Relaxed structures: Li3Ag

The amount of Pd in Li3Ag was varied, by putting it in place of one Ag atom in cells of 24 and 16 atoms. In each cell the atoms and the lattice relaxed.

Pd substituting for Ag in Li3Ag (P63/mmc), 16.7% Pd, relaxed in PBEsol (VASP):
{"group": "R32", "cell": {"a": 9.773, "c": 13.911}, "sites": [["Ag", "6c", 0, 0, 0.1666], ["Ag", "9d", 0, 0.3321, 0], ["Li", "9d", 0, 0.8383, 0], ["Li", "9e", 0, 0.4943, 0.5], ["Li", "18f", 0.0008, 0.8421, 0.3366], ["Li", "18f", 0.0065, 0.498, 0.166], ["Pd", "3b", 0, 0, 0.5]]}

Pd substituting for Ag in Li3Ag (P63/mmc), 25% Pd, relaxed in PBEsol (VASP):
{"group": "P-6m2", "cell": {"a": 5.658, "c": 9.131}, "sites": [["Ag", "1b", 0, 0, 0.5], ["Ag", "2h", "1/3", "2/3", 0.2513], ["Li", "3j", 0.0119, 0.506, 0], ["Li", "3k", 0.0087, 0.5044, 0.5], ["Li", "6n", 0.3168, 0.1584, 0.244], ["Pd", "1a", 0, 0, 0]]}
